Relaxed structures: Nb5Ge3

One point defect at a time was put into Nb5Ge3: Nb vacancy (8-fold site); Ge interstitial; O interstitial. The perfect cell has 32 atoms. Its lattice was held, and the atoms relaxed.

Nb5Ge3 (P63/mcm), relaxed in r2SCAN:
{"group": "P6_3/mcm", "cell": {"a": 7.673, "c": 5.311}, "sites": [["Ge", "6g", 0, 0.3911, 0.75], ["Nb", "4d", "1/3", "2/3", 0], ["Nb", "6g", 0, 0.25, 0.25]]}

Nb5Ge3 (P63/mcm), relaxed in PBEsol:
{"group": "P6_3/mcm", "cell": {"a": 7.616, "c": 5.279}, "sites": [["Ge", "6g", 0, 0.3918, 0.25], ["Nb", "4d", "1/3", "2/3", 0], ["Nb", "6g", 0, 0.2487, 0.75]]}

A neutral Nb vacancy (8-fold site) in Nb5Ge3 (P63/mcm), 32-atom cell, relaxed in r2SCAN:
{"group": "P312", "cell": {"a": 7.673, "c": 10.623}, "sites": [["Ge", "6l", 0.0021, 0.3904, 0.3769], ["Ge", "6l", 0.0094, 0.4055, 0.8821], ["Nb", "1d", "1/3", "2/3", 0.5], ["Nb", "1e", "2/3", "1/3", 0], ["Nb", "1f", "2/3", "1/3", 0.5], ["Nb", "2h", "1/3", "2/3", 0.2431], ["Nb", "2i", "2/3", "1/3", 0.25], ["Nb", "6l", 0.2311, 0.0038, 0.1356], ["Nb", "6l", 0.2564, 0.0023, 0.6318]]}

A neutral Nb vacancy (8-fold site) in Nb5Ge3 (P63/mcm), 32-atom cell, relaxed in PBEsol:
{"group": "P312", "cell": {"a": 7.616, "c": 10.558}, "sites": [["Ge", "6l", 0.3353, 0.0582, 0.3765], ["Ge", "6l", 0.3438, 0.072, 0.8833], ["Nb", "1a", 0, 0, 0], ["Nb", "1b", 0, 0, 0.5], ["Nb", "1f", "2/3", "1/3", 0.5], ["Nb", "2g", 0, 0, 0.2494], ["Nb", "2i", "2/3", "1/3", 0.2435], ["Nb", "6l", 0.0812, 0.4124, 0.632], ["Nb", "6l", 0.1034, 0.4322, 0.1346]]}

A neutral Ge interstitial in Nb5Ge3 (P63/mcm), 32-atom cell, relaxed in r2SCAN:
{"group": "P-31m", "cell": {"a": 7.673, "c": 10.623}, "sites": [["Ge", "1a", 0, 0, 0], ["Ge", "6k", 0, 0.3885, 0.873], ["Ge", "6k", 0, 0.3962, 0.3788], ["Nb", "2c", "1/3", "2/3", 0], ["Nb", "2d", "1/3", "2/3", 0.5], ["Nb", "4h", "1/3", "2/3", 0.2509], ["Nb", "6k", 0, 0.2407, 0.6245], ["Nb", "6k", 0, 0.2635, 0.1373]]}

A neutral Ge interstitial in Nb5Ge3 (P63/mcm), 32-atom cell, relaxed in PBEsol:
{"group": "P-31m", "cell": {"a": 7.616, "c": 10.558}, "sites": [["Ge", "1a", 0, 0, 0], ["Ge", "6k", 0, 0.3884, 0.8734], ["Ge", "6k", 0, 0.396, 0.3788], ["Nb", "2c", "1/3", "2/3", 0], ["Nb", "2d", "1/3", "2/3", 0.5], ["Nb", "4h", "1/3", "2/3", 0.2509], ["Nb", "6k", 0, 0.2415, 0.6242], ["Nb", "6k", 0, 0.2636, 0.1373]]}

A neutral O interstitial in Nb5Ge3 (P63/mcm), 32-atom cell, relaxed in r2SCAN:
{"group": "P-31m", "cell": {"a": 7.673, "c": 10.623}, "sites": [["Ge", "6k", 0, 0.3919, 0.3772], ["Ge", "6k", 0, 0.3993, 0.8708], ["Nb", "2c", "1/3", "2/3", 0], ["Nb", "2d", "1/3", "2/3", 0.5], ["Nb", "4h", "1/3", "2/3", 0.2508], ["Nb", "6k", 0, 0.2408, 0.122], ["Nb", "6k", 0, 0.2476, 0.6273], ["O", "1a", 0, 0, 0]]}

A neutral O interstitial in Nb5Ge3 (P63/mcm), 32-atom cell, relaxed in PBEsol:
{"group": "P-31m", "cell": {"a": 7.616, "c": 10.558}, "sites": [["Ge", "6k", 0, 0.3927, 0.3771], ["Ge", "6k", 0, 0.3996, 0.8708], ["Nb", "2c", "1/3", "2/3", 0], ["Nb", "2d", "1/3", "2/3", 0.5], ["Nb", "4h", "1/3", "2/3", 0.2508], ["Nb", "6k", 0, 0.2402, 0.1216], ["Nb", "6k", 0, 0.2464, 0.6273], ["O", "1a", 0, 0, 0]]}
